Relaxed structures: Se3Cl2

A uniaxial stress strained Se3Cl2 along [100]. Positive strain is tensile. The atoms and the rest of the lattice relaxed, so that the only stress is the imposed one.

Se3Cl2 (P21/c), relaxed in LDA (VASP):
{"group": "P2_1/c", "cell": {"a": 6.703, "b": 7.724, "c": 10.558, "beta": 120.71}, "sites": [["Cl", "4e", 0.238, 0.0078, 0.171], ["Cl", "4e", 0.245, 0.5001, 0.9905], ["Se", "4e", 0.0069, 0.7462, 0.9067], ["Se", "4e", 0.2843, 0.6426, 0.3315], ["Se", "4e", 0.2858, 0.1481, 0.8511]]}

Se3Cl2 (P21/c), -2.4% uniaxial strain along [100], relaxed in r2SCAN+D3(BJ) (VASP):
{"group": "P2_1/c", "cell": {"a": 6.798, "b": 7.971, "c": 10.818, "beta": 118.28}, "sites": [["Cl", "4e", 0.243, 0.522, 0.9835], ["Cl", "4e", 0.2432, 0.0118, 0.1687], ["Se", "4e", 0.0018, 0.7481, 0.4036], ["Se", "4e", 0.2627, 0.1453, 0.8371], ["Se", "4e", 0.2697, 0.633, 0.3262]]}

Se3Cl2 (P21/c), -2.4% uniaxial strain along [100], relaxed in PBE+D3(BJ) (Quantum ESPRESSO):
{"group": "P2_1/c", "cell": {"a": 6.787, "b": 7.91, "c": 10.865, "beta": 119.64}, "sites": [["Cl", "4e", 0.2416, 0.0092, 0.1699], ["Cl", "4e", 0.2431, 0.5121, 0.9863], ["Se", "4e", 0.0029, 0.7494, 0.9034], ["Se", "4e", 0.274, 0.1463, 0.8441], ["Se", "4e", 0.2781, 0.6375, 0.3296]]}

Se3Cl2 (P21/c), -2.4% uniaxial strain along [100], relaxed in LDA (VASP):
{"group": "P2_1/c", "cell": {"a": 6.541, "b": 7.739, "c": 10.546, "beta": 119.89}, "sites": [["Cl", "4e", 0.2387, 0.0056, 0.1709], ["Cl", "4e", 0.2459, 0.5003, 0.989], ["Se", "4e", 0.0051, 0.746, 0.9043], ["Se", "4e", 0.2857, 0.1494, 0.853], ["Se", "4e", 0.293, 0.6409, 0.3325]]}

Se3Cl2 (P21/c), -1.2% uniaxial strain along [100], relaxed in r2SCAN+D3(BJ) (VASP):
{"group": "P2_1/c", "cell": {"a": 6.882, "b": 7.961, "c": 10.832, "beta": 118.8}, "sites": [["Cl", "4e", 0.2424, 0.0134, 0.1689], ["Cl", "4e", 0.2425, 0.5208, 0.9842], ["Se", "4e", 0.003, 0.7485, 0.4043], ["Se", "4e", 0.2631, 0.1443, 0.8369], ["Se", "4e", 0.2662, 0.6344, 0.3258]]}

Se3Cl2 (P21/c), -1.2% uniaxial strain along [100], relaxed in PBE+D3(BJ) (Quantum ESPRESSO):
{"group": "P2_1/c", "cell": {"a": 6.87, "b": 7.9, "c": 10.88, "beta": 120.1}, "sites": [["Cl", "4e", 0.241, 0.0105, 0.1701], ["Cl", "4e", 0.2424, 0.5113, 0.987], ["Se", "4e", 0.0039, 0.7492, 0.9043], ["Se", "4e", 0.2744, 0.6388, 0.3293], ["Se", "4e", 0.2745, 0.1453, 0.8435]]}

Se3Cl2 (P21/c), -1.2% uniaxial strain along [100], relaxed in LDA (VASP):
{"group": "P2_1/c", "cell": {"a": 6.621, "b": 7.731, "c": 10.55, "beta": 120.3}, "sites": [["Cl", "4e", 0.2383, 0.0069, 0.1709], ["Cl", "4e", 0.2456, 0.5, 0.9898], ["Se", "4e", 0.0061, 0.746, 0.9056], ["Se", "4e", 0.2857, 0.1486, 0.852], ["Se", "4e", 0.2886, 0.6419, 0.332]]}

Se3Cl2 (P21/c), +1.2% uniaxial strain along [100], relaxed in r2SCAN+D3(BJ) (VASP):
{"group": "P2_1/c", "cell": {"a": 7.048, "b": 7.942, "c": 10.862, "beta": 119.82}, "sites": [["Cl", "4e", 0.241, 0.0155, 0.1696], ["Cl", "4e", 0.241, 0.5193, 0.9859], ["Se", "4e", 0.0048, 0.7489, 0.4056], ["Se", "4e", 0.2593, 0.6367, 0.325], ["Se", "4e", 0.2639, 0.1426, 0.8366]]}

Se3Cl2 (P21/c), +1.2% uniaxial strain along [100], relaxed in PBE+D3(BJ) (Quantum ESPRESSO):
{"group": "P2_1/c", "cell": {"a": 7.037, "b": 7.884, "c": 10.911, "beta": 120.96}, "sites": [["Cl", "4e", 0.2404, 0.0119, 0.1706], ["Cl", "4e", 0.2406, 0.5112, 0.9881], ["Se", "4e", 0.0052, 0.7497, 0.9058], ["Se", "4e", 0.2666, 0.6402, 0.3285], ["Se", "4e", 0.2748, 0.1444, 0.8425]]}

Se3Cl2 (P21/c), +1.2% uniaxial strain along [100], relaxed in LDA (VASP):
{"group": "P2_1/c", "cell": {"a": 6.782, "b": 7.717, "c": 10.566, "beta": 121.1}, "sites": [["Cl", "4e", 0.238, 0.0084, 0.1713], ["Cl", "4e", 0.244, 0.5004, 0.9909], ["Se", "4e", 0.0074, 0.7466, 0.9076], ["Se", "4e", 0.28, 0.6431, 0.3312], ["Se", "4e", 0.2859, 0.1477, 0.8504]]}

Se3Cl2 (P21/c), +2.4% uniaxial strain along [100], relaxed in r2SCAN+D3(BJ) (VASP):
{"group": "P2_1/c", "cell": {"a": 7.132, "b": 7.937, "c": 10.875, "beta": 120.26}, "sites": [["Cl", "4e", 0.24, 0.5195, 0.9866], ["Cl", "4e", 0.2404, 0.0159, 0.17], ["Se", "4e", 0.0054, 0.7484, 0.4061], ["Se", "4e", 0.2558, 0.637, 0.3246], ["Se", "4e", 0.2637, 0.1423, 0.8364]]}

Se3Cl2 (P21/c), +2.4% uniaxial strain along [100], relaxed in PBE+D3(BJ) (Quantum ESPRESSO):
{"group": "P2_1/c", "cell": {"a": 7.121, "b": 7.877, "c": 10.93, "beta": 121.39}, "sites": [["Cl", "4e", 0.2394, 0.5115, 0.9886], ["Cl", "4e", 0.2402, 0.0123, 0.171], ["Se", "4e", 0.0057, 0.7498, 0.4063], ["Se", "4e", 0.2628, 0.6406, 0.3281], ["Se", "4e", 0.275, 0.1441, 0.8421]]}

Se3Cl2 (P21/c), +2.4% uniaxial strain along [100], relaxed in LDA (VASP):
{"group": "P2_1/c", "cell": {"a": 6.863, "b": 7.71, "c": 10.577, "beta": 121.51}, "sites": [["Cl", "4e", 0.2381, 0.0089, 0.1716], ["Cl", "4e", 0.2428, 0.5008, 0.9913], ["Se", "4e", 0.0079, 0.747, 0.9084], ["Se", "4e", 0.2758, 0.6436, 0.3307], ["Se", "4e", 0.286, 0.1474, 0.8498]]}

Se3Cl2 (P21/c), +2.4% uniaxial strain along [100], other dimensions held, relaxed in r2SCAN+D3(BJ) (VASP):
{"group": "P2_1/c", "cell": {"a": 7.132, "b": 7.953, "c": 10.91, "beta": 119.92}, "sites": [["Cl", "4e", 0.2392, 0.5203, 0.9854], ["Cl", "4e", 0.2398, 0.0162, 0.1694], ["Se", "4e", 0.0047, 0.7485, 0.4056], ["Se", "4e", 0.2556, 0.6366, 0.3245], ["Se", "4e", 0.2619, 0.1422, 0.8354]]}

Se3Cl2 (P21/c), +2.4% uniaxial strain along [100], other dimensions held, relaxed in PBE+D3(BJ) (Quantum ESPRESSO):
{"group": "P2_1/c", "cell": {"a": 7.121, "b": 7.892, "c": 10.962, "beta": 121.12}, "sites": [["Cl", "4e", 0.2388, 0.5123, 0.9876], ["Cl", "4e", 0.2397, 0.0126, 0.1706], ["Se", "4e", 0.0051, 0.7498, 0.4059], ["Se", "4e", 0.2628, 0.6402, 0.3282], ["Se", "4e", 0.2732, 0.1439, 0.8411]]}

Se3Cl2 (P21/c), +2.4% uniaxial strain along [100], other dimensions held, relaxed in LDA (VASP):
{"group": "P2_1/c", "cell": {"a": 6.863, "b": 7.723, "c": 10.623, "beta": 121.29}, "sites": [["Cl", "4e", 0.2373, 0.0092, 0.1711], ["Cl", "4e", 0.2419, 0.501, 0.9901], ["Se", "4e", 0.0071, 0.7468, 0.9078], ["Se", "4e", 0.2761, 0.6436, 0.3312], ["Se", "4e", 0.2844, 0.1468, 0.8487]]}
